Computed properties of KNaZn2As2 (P-3m1)

This crystal was modelled from KNaZn2P2 (P-3m1) by replacing P by As.

How was it computed?
VASP relaxed the cell in r2SCAN, with PBE PAW potentials (Na_pv, K_sv, Zn, As), a 450 eV cutoff, Gaussian smearing of 0.02 eV. That geometry also served for the hybrid HSE06 (VASP). A copy was also relaxed with PBEsol (Quantum ESPRESSO) and the machine-learned potential PET-OMat-S.

Computing times, on virtual CPUs of a shared Intel Xeon server
Method | k-points | One run
r2SCAN (VASP) | 7×7×3 | not given
PBEsol (Quantum ESPRESSO) | 7×7×3 | 3.1 min on 1 CPU
r2SCAN+D3(BJ) (GPAW) | 7×7×3 | not given
MN15-L (VASP) | 7×7×3 | not given
PBE0-1/3 (VASP) | 4×4×2 | not given
HSE06 (VASP) | 4×4×2 | not given
PET-OMat-S | n/a | under 1 s on 1 CPU
One run is the wall time to compute the 6-atom cell from scratch, at fixed geometry with those k-points, plus any analysis of its bands, orbitals and charges, which differs between methods.

Where are the atoms?
data_KNaZn2As2
_symmetry_space_group_name_H-M 'P-3m1'
_symmetry_Int_Tables_number 164
_cell_length_a 4.183
_cell_length_b 4.183
_cell_length_c 9.405
_cell_angle_alpha 90
_cell_angle_beta 90
_cell_angle_gamma 120
loop_
_atom_site_label
_atom_site_fract_x
_atom_site_fract_y
_atom_site_fract_z
Na1 0 0 0.5
As1 0.6667 0.3333 0.2698
K1 0 0 0
Zn1 0.3333 0.6667 0.2777

What does the calculation predict?
Property | r2SCAN | HSE06 | PBEsol | PET-OMat-S
Band gap (eV) | 0.94 | 1.28 | 0.45 | n/a
Formation energy (eV/atom) | −0.576 | n/a | −0.407 | −0.444
Volume per atom (Å³) | 23.75 | n/a | 23.39 | 25.06
Bulk modulus (GPa) | n/a | n/a | 37 | 32
Harmonic-mean electron mass (m_e) | 0.088 | n/a | 0.049 | n/a
Harmonic-mean hole mass (m_e) | 0.15 | n/a | 0.09 | n/a

In r2SCAN the gap is direct; the valence edge is mainly As p; the conduction edge is mainly As s and Zn s. PBE0-1/3 typically makes a semiconductor's gap 1.1 eV too wide. The hybrid PBE0-1/3 in the program VASP disagrees on the band gap, giving 2.48 eV.

What is known of its stability?
At 0 K, r2SCAN finds no imaginary vibration at the zone centre.